Relaxed structures: Mg3Zn8Al

In Mg3Zn8Al, one Al atom in 4 was replaced by Ga, Ge or Sn. All runs used one cell of 48 atoms, in which the atoms and the lattice relaxed.

Ga substituting for Al in Mg3Zn8Al (R3m), 1 in 4, relaxed in r2SCAN:
{"group": "R3m", "cell": {"a": 10.272, "c": 25.035}, "sites": [["Al", "9b", 0.0002, 0.5001, 0.8725], ["Ga", "3a", 0, 0, 0.8729], ["Mg", "3a", 0, 0, 0.3742], ["Mg", "3a", 0, 0, 0.4995], ["Mg", "3a", 0, 0, 0.9964], ["Mg", "9b", 0.0003, 0.5001, 0.9975], ["Mg", "9b", 0.0017, 0.5008, 0.4996], ["Mg", "9b", 0.1669, 0.3338, 0.7077], ["Zn", "3a", 0, 0, 0.186], ["Zn", "3a", 0, 0, 0.686], ["Zn", "9b", 0.003, 0.5015, 0.1863], ["Zn", "9b", 0.0828, 0.1655, 0.6025], ["Zn", "9b", 0.0832, 0.1665, 0.1037], ["Zn", "9b", 0.1667, 0.3334, 0.0194], ["Zn", "9b", 0.1668, 0.0834, 0.2687], ["Zn", "9b", 0.1676, 0.0838, 0.7696], ["Zn", "18c", 0, 0.2526, 0.9358], ["Zn", "18c", 0.0833, 0.4165, 0.1036]]}

Ga substituting for Al in Mg3Zn8Al (R3m), 1 in 4, relaxed in PBEsol:
{"group": "R3m", "cell": {"a": 10.254, "c": 24.971}, "sites": [["Al", "9b", 0.0001, 0.5, 0.8727], ["Ga", "3a", 0, 0, 0.873], ["Mg", "3a", 0, 0, 0.3742], ["Mg", "3a", 0, 0, 0.4995], ["Mg", "3a", 0, 0, 0.9964], ["Mg", "9b", 0.0001, 0.5, 0.9975], ["Mg", "9b", 0.002, 0.501, 0.4997], ["Mg", "9b", 0.1669, 0.3338, 0.7076], ["Zn", "3a", 0, 0, 0.1861], ["Zn", "3a", 0, 0, 0.6861], ["Zn", "9b", 0.0004, 0.5002, 0.686], ["Zn", "9b", 0.0031, 0.5015, 0.1863], ["Zn", "9b", 0.0828, 0.1657, 0.6026], ["Zn", "9b", 0.0833, 0.1666, 0.1037], ["Zn", "9b", 0.1668, 0.0834, 0.2688], ["Zn", "9b", 0.1675, 0.0837, 0.7696], ["Zn", "18c", 0, 0.2523, 0.9357], ["Zn", "18c", 0.0833, 0.4165, 0.1034]]}

Ge substituting for Al in Mg3Zn8Al (R3m), 1 in 4, relaxed in r2SCAN:
{"group": "R3m", "cell": {"a": 10.257, "c": 25.158}, "sites": [["Al", "9b", 0.0002, 0.5001, 0.3725], ["Ge", "3a", 0, 0, 0.3716], ["Mg", "3a", 0, 0, 0.4961], ["Mg", "3a", 0, 0, 0.8745], ["Mg", "3a", 0, 0, 0.9994], ["Mg", "9b", 0.0001, 0.5001, 0.4976], ["Mg", "9b", 0.0018, 0.5009, 0.9996], ["Mg", "9b", 0.167, 0.334, 0.2078], ["Zn", "3a", 0, 0, 0.1859], ["Zn", "3a", 0, 0, 0.6861], ["Zn", "9b", 0.0001, 0.5, 0.1861], ["Zn", "9b", 0.0036, 0.5018, 0.6863], ["Zn", "9b", 0.0828, 0.1656, 0.1026], ["Zn", "9b", 0.0832, 0.1665, 0.6038], ["Zn", "9b", 0.1666, 0.0833, 0.7688], ["Zn", "9b", 0.1683, 0.0842, 0.269], ["Zn", "18c", 0.0799, 0.4131, 0.1027], ["Zn", "18c", 0.0836, 0.4165, 0.6036]]}

Ge substituting for Al in Mg3Zn8Al (R3m), 1 in 4, relaxed in PBEsol:
{"group": "R3m", "cell": {"a": 10.234, "c": 25.098}, "sites": [["Al", "9b", 0.0003, 0.5001, 0.3726], ["Ge", "3a", 0, 0, 0.3722], ["Mg", "3a", 0, 0, 0.4962], ["Mg", "3a", 0, 0, 0.8744], ["Mg", "3a", 0, 0, 0.9994], ["Mg", "9b", 0, 0.5, 0.4976], ["Mg", "9b", 0.0021, 0.501, 0.9996], ["Mg", "9b", 0.167, 0.334, 0.2077], ["Zn", "3a", 0, 0, 0.1858], ["Zn", "3a", 0, 0, 0.6861], ["Zn", "9b", 0.0001, 0.5001, 0.1861], ["Zn", "9b", 0.0029, 0.5015, 0.6863], ["Zn", "9b", 0.0829, 0.1658, 0.1026], ["Zn", "9b", 0.0833, 0.1665, 0.6037], ["Zn", "9b", 0.1667, 0.0833, 0.7689], ["Zn", "9b", 0.168, 0.084, 0.2691], ["Zn", "18c", 0.0804, 0.4137, 0.1027], ["Zn", "18c", 0.0835, 0.4164, 0.6035]]}

Sn substituting for Al in Mg3Zn8Al (R3m), 1 in 4, relaxed in r2SCAN:
{"group": "R3m", "cell": {"a": 10.291, "c": 25.225}, "sites": [["Al", "9b", 0.1667, 0.3335, 0.706], ["Mg", "3a", 0, 0, 0.4986], ["Mg", "3a", 0, 0, 0.8744], ["Mg", "3a", 0, 0, 0.9993], ["Mg", "9b", 0.0007, 0.5004, 0.4976], ["Mg", "9b", 0.1668, 0.3336, 0.2077], ["Mg", "9b", 0.1687, 0.3375, 0.3323], ["Sn", "3a", 0, 0, 0.3728], ["Zn", "3a", 0, 0, 0.1858], ["Zn", "3a", 0, 0, 0.686], ["Zn", "9b", 0.0075, 0.5037, 0.6862], ["Zn", "9b", 0.0825, 0.165, 0.1027], ["Zn", "9b", 0.0833, 0.1666, 0.6035], ["Zn", "9b", 0.1662, 0.0831, 0.7688], ["Zn", "9b", 0.1669, 0.3338, 0.5194], ["Zn", "9b", 0.1698, 0.0849, 0.2679], ["Zn", "18c", 0.0772, 0.4102, 0.1032], ["Zn", "18c", 0.0837, 0.4165, 0.6035]]}

Sn substituting for Al in Mg3Zn8Al (R3m), 1 in 4, relaxed in PBEsol:
{"group": "R3m", "cell": {"a": 10.267, "c": 25.171}, "sites": [["Al", "9b", 0.1667, 0.3335, 0.2061], ["Mg", "3a", 0, 0, 0.3744], ["Mg", "3a", 0, 0, 0.4993], ["Mg", "3a", 0, 0, 0.9987], ["Mg", "9b", 0.0006, 0.5003, 0.9976], ["Mg", "9b", 0.1668, 0.3336, 0.7076], ["Mg", "9b", 0.1686, 0.3373, 0.8323], ["Sn", "3a", 0, 0, 0.8729], ["Zn", "3a", 0, 0, 0.1861], ["Zn", "3a", 0, 0, 0.6857], ["Zn", "9b", 0.007, 0.5035, 0.1862], ["Zn", "9b", 0.0826, 0.1652, 0.6027], ["Zn", "9b", 0.0833, 0.1666, 0.1035], ["Zn", "9b", 0.1662, 0.0831, 0.2689], ["Zn", "9b", 0.1668, 0.3336, 0.0195], ["Zn", "9b", 0.1695, 0.0848, 0.7679], ["Zn", "18c", 0.0777, 0.4107, 0.6032], ["Zn", "18c", 0.0837, 0.4165, 0.1034]]}
